Relaxed structures: In4GaAlN6

In In4GaAlN6, one N atom in 12 (next to 4 In) was replaced by C or O. All runs used one cell of 24 atoms, in which the atoms and the lattice relaxed.

In4GaAlN6 (R3), relaxed in r2SCAN+rVV10:
{"group": "R3", "cell": {"a": 5.882, "c": 16.573}, "sites": [["Al", "3a", 0, 0, 0.4972], ["Ga", "3a", 0, 0, 0.8344], ["In", "3a", 0, 0, 0.1668], ["In", "9b", 0.0068, 0.6691, 0.3325], ["N", "3a", 0, 0, 0.0395], ["N", "3a", 0, 0, 0.3823], ["N", "3a", 0, 0, 0.718], ["N", "9b", 0.0102, 0.6427, 0.2014]]}

In4GaAlN6 (R3), relaxed in HSE06:
{"group": "R3", "cell": {"a": 5.888, "c": 16.556}, "sites": [["Al", "3a", 0, 0, 0.4973], ["Ga", "3a", 0, 0, 0.8342], ["In", "3a", 0, 0, 0.1666], ["In", "9b", 0.0064, 0.6688, 0.3328], ["N", "3a", 0, 0, 0.0393], ["N", "3a", 0, 0, 0.3818], ["N", "3a", 0, 0, 0.7173], ["N", "9b", 0.0101, 0.6441, 0.2017]]}

C substituting for N (next to 4 In) in In4GaAlN6 (R3), 1 in 12, spin-polarized, relaxed in r2SCAN:
24
Lattice="-5.8984 0 0 -2.9492 -5.1082 0 2.9492 -1.7027 11.159" pbc="T T T"
In -1.969 -3.366 0.044
In -4.879 -1.72 0.044
In -1.999 -0.023 0.044
N -4.887 -5.282 2.225
N -2.131 -3.343 2.225
N -4.779 -1.592 2.225
Ga -2.949 -5.108 2.777
In -5.898 -3.405 2.809
Al -2.949 -1.703 2.86
N -2.949 -5.108 4.71
N -2.949 -1.703 4.768
N -5.898 -3.405 4.917
In -4.878 -5.116 5.589
In -1.992 -3.433 5.589
In 0.971 -1.667 5.589
N -4.776 -4.969 7.761
N -1.915 -3.595 7.761
N 0.793 -1.652 7.761
Ga 0 -3.405 8.336
In -2.949 -1.703 8.342
Al -2.949 -5.108 8.396
N -2.949 -5.108 10.336
N 0 -3.405 10.298
C -2.949 -1.703 10.468

C substituting for N (next to 4 In) in In4GaAlN6 (R3), 1 in 12, spin-polarized, relaxed in PBEsol (doubtful):
24
Lattice="-5.8864 0 0 -2.9432 -5.0978 0 2.9432 -1.6993 11.1423" pbc="T T T"
In -1.969 -3.365 0.042
In -4.873 -1.71 0.042
In -1.988 -0.022 0.042
N -4.877 -5.265 2.219
N -2.121 -3.339 2.219
N -4.774 -1.591 2.219
Ga -2.943 -5.098 2.768
In -5.886 -3.399 2.802
Al -2.943 -1.699 2.852
N -2.943 -5.098 4.704
N -2.943 -1.699 4.764
N -5.886 -3.399 4.909
In -4.869 -5.107 5.583
In -1.988 -3.426 5.583
In 0.971 -1.663 5.583
N -4.772 -4.962 7.748
N -1.912 -3.582 7.748
N 0.797 -1.651 7.748
Ga 0 -3.399 8.322
In -2.943 -1.699 8.339
Al -2.943 -5.098 8.383
N -2.943 -5.098 10.325
N 0 -3.399 10.285
C -2.943 -1.699 10.458

C substituting for N (next to 4 In) in In4GaAlN6 (R3), 1 in 12, spin-polarized, relaxed in r2SCAN+rVV10:
24
Lattice="-5.8821 0 0 -2.9411 -5.094 0 2.9411 -1.698 11.1378" pbc="T T T"
In -1.963 -3.354 0.047
In -4.865 -1.717 0.047
In -1.996 -0.023 0.047
N -4.873 -5.267 2.221
N -2.125 -3.334 2.221
N -4.766 -1.587 2.221
Ga -2.941 -5.094 2.77
In -5.882 -3.396 2.804
Al -2.941 -1.698 2.856
N -2.941 -5.094 4.698
N -2.941 -1.698 4.759
N -5.882 -3.396 4.907
In -4.864 -5.102 5.58
In -1.987 -3.424 5.58
In 0.969 -1.661 5.58
N -4.763 -4.955 7.746
N -1.91 -3.585 7.746
N 0.791 -1.647 7.746
Ga 0 -3.396 8.319
In -2.941 -1.698 8.322
Al -2.941 -5.094 8.381
N -2.941 -5.094 10.315
N 0 -3.396 10.275
C -2.941 -1.698 10.445

O substituting for N (next to 4 In) in In4GaAlN6 (R3), 1 in 12, relaxed in r2SCAN:
24
Lattice="-5.9019 0 0 -2.9509 -5.1112 0 2.9509 -1.7037 11.1382" pbc="T T T"
In -1.949 -3.34 0.043
In -4.869 -1.754 0.043
In -2.035 -0.018 0.043
N -4.864 -5.296 2.197
N -2.155 -3.362 2.197
N -4.785 -1.564 2.197
Ga -2.951 -5.111 2.787
In -5.902 -3.407 2.797
Al -2.951 -1.704 2.836
N -2.951 -5.111 4.718
N -2.951 -1.704 4.739
N -5.902 -3.407 4.912
In -4.887 -5.125 5.58
In -1.995 -3.428 5.58
In 0.98 -1.67 5.58
N -4.788 -4.99 7.785
N -1.928 -3.58 7.785
N 0.814 -1.652 7.785
Ga 0 -3.407 8.327
In -2.951 -1.704 8.285
Al -2.951 -5.111 8.384
N -2.951 -5.111 10.301
N 0 -3.407 10.276
O -2.951 -1.704 10.46

O substituting for N (next to 4 In) in In4GaAlN6 (R3), 1 in 12, relaxed in PBEsol:
24
Lattice="-5.8922 0 0 -2.9461 -5.1028 0 2.9461 -1.7009 11.126" pbc="T T T"
In -1.945 -3.333 0.045
In -4.86 -1.752 0.045
In -2.034 -0.018 0.045
N -4.856 -5.282 2.194
N -2.146 -3.359 2.194
N -4.782 -1.565 2.194
Ga -2.946 -5.103 2.781
In -5.892 -3.402 2.794
Al -2.946 -1.701 2.832
N -2.946 -5.103 4.714
N -2.946 -1.701 4.739
N -5.892 -3.402 4.906
In -4.879 -5.116 5.576
In -1.992 -3.422 5.576
In 0.978 -1.667 5.576
N -4.785 -4.984 7.774
N -1.924 -3.569 7.774
N 0.817 -1.652 7.774
Ga 0 -3.402 8.315
In -2.946 -1.701 8.275
Al -2.946 -5.103 8.372
N -2.946 -5.103 10.293
N 0 -3.402 10.264
O -2.946 -1.701 10.449

O substituting for N (next to 4 In) in In4GaAlN6 (R3), 1 in 12, relaxed in r2SCAN+rVV10:
24
Lattice="-5.8859 0 0 -2.9429 -5.0973 0 2.9429 -1.6991 11.1134" pbc="T T T"
In -1.944 -3.331 0.043
In -4.856 -1.749 0.043
In -2.029 -0.018 0.043
N -4.85 -5.282 2.193
N -2.149 -3.353 2.193
N -4.772 -1.559 2.193
Ga -2.943 -5.097 2.78
In -5.886 -3.398 2.789
Al -2.943 -1.699 2.83
N -2.943 -5.097 4.706
N -2.943 -1.699 4.729
N -5.886 -3.398 4.9
In -4.873 -5.111 5.569
In -1.99 -3.418 5.569
In 0.977 -1.665 5.569
N -4.776 -4.976 7.768
N -1.922 -3.571 7.768
N 0.811 -1.648 7.768
Ga 0 -3.398 8.307
In -2.943 -1.699 8.267
Al -2.943 -5.097 8.366
N -2.943 -5.097 10.278
N 0 -3.398 10.251
O -2.943 -1.699 10.436

O substituting for N (next to 4 In) in In4GaAlN6 (R3), 1 in 12, relaxed in HSE06:
24
Lattice="-5.8973 0 0 -2.9486 -5.1072 0 2.9486 -1.7024 11.0985" pbc="T T T"
In -1.947 -3.336 0.04
In -4.864 -1.753 0.04
In -2.034 -0.018 0.04
N -4.864 -5.285 2.186
N -2.145 -3.359 2.186
N -4.786 -1.57 2.186
Ga -2.949 -5.107 2.776
In -5.897 -3.405 2.786
Al -2.949 -1.702 2.826
N -2.949 -5.107 4.709
N -2.949 -1.702 4.734
N -5.897 -3.405 4.895
In -4.883 -5.118 5.556
In -1.991 -3.426 5.556
In 0.977 -1.67 5.556
N -4.79 -4.993 7.753
N -1.93 -3.57 7.753
N 0.822 -1.651 7.753
Ga 0 -3.405 8.298
In -2.949 -1.702 8.257
Al -2.949 -5.107 8.353
N 0 -3.405 10.249
N -2.949 -5.107 10.274
O -2.949 -1.702 10.428
